Computed properties of Sn2Ge2SSe3 (Pm)

Sn2Ge2SSe3 was built from Ge4SSe3 (Pm; itself made from GeSe by substitution) by making a 2 + 2 superlattice of Ge and Sn (001) planes (on the ordered crystal's own axes).

Method
We optimised the atoms and lattice with plane-wave rev-vdW-DF2 in VASP, keeping the symmetry. We then ran G0W0@PBE (VASP) and GLLB-SC (GPAW) on the result.

Computing times, on virtual CPUs of a shared server
Method | k-points | One run
rev-vdW-DF2 (VASP) | 6×7×3 | not given
GLLB-SC (GPAW) | 6×7×3 | 3.2 min on 2 CPUs
HSE06@PBE (GPAW) | 3×4×1 | 54 s on 2 CPUs
G0W0@PBE (VASP) | 3×3×1 | not given
One run is the wall time to compute the 8-atom cell from scratch, at fixed geometry with those k-points, plus any analysis of its bands, orbitals and charges, which differs between methods.

The G0W0@PBE k-mesh misses a band edge, which was reached by a step of 0.15 eV along the rev-vdW-DF2 bands. The formation energy's elemental references include the S8 molecule. In rev-vdW-DF2, the conduction edge lies off the points of symmetry and was only roughly located, which at times puts the electron mass 10% or more off.

Structure
data_Sn2Ge2SSe3
_symmetry_space_group_name_H-M 'Pm'
_symmetry_Int_Tables_number 6
_cell_length_a 4.462
_cell_length_b 3.98
_cell_length_c 11.196
_cell_angle_alpha 90
_cell_angle_beta 90.18
_cell_angle_gamma 90
loop_
_atom_site_label
_atom_site_fract_x
_atom_site_fract_y
_atom_site_fract_z
S1 0.9963 0.5 0.3609
Sn1 0.0926 0.5 0.1294
Sn2 0.8964 0 0.8791
Ge1 0.6509 0 0.3863
Ge2 0.3756 0.5 0.6126
Se1 0.4699 0.5 0.842
Se2 0.5231 0 0.1566
Se3 0.9953 0 0.6331

Properties
Property | Method and value
Band gap (eV) | rev-vdW-DF2 gives 0.54, G0W0@PBE gives 0.80, GLLB-SC gives 0.96
Formation energy (eV/atom) | rev-vdW-DF2 gives −0.375
Volume per atom (Å³) | rev-vdW-DF2 gives 24.85
Harmonic-mean electron mass (m_e) | rev-vdW-DF2 gives 0.407

In rev-vdW-DF2 the gap is indirect; the valence edge is mainly Se p and Sn s. Local-orbital LDA in the program CP2K disagrees on the harmonic-mean electron mass, giving 0.293 m_e.

Stability
The polar vibrations of monochalcogenides of Ge, Sn or Pb are sensitive to the pseudopotential, the basis and, with a narrow gap or none, the k-mesh. Under one functional, two programs can differ on them by tens of cm⁻¹, and even on whether the cell is stable, so a difference between methods needn't come from the functional. At 0 K, local-orbital LDA in the program CP2K finds no imaginary vibration at the zone centre.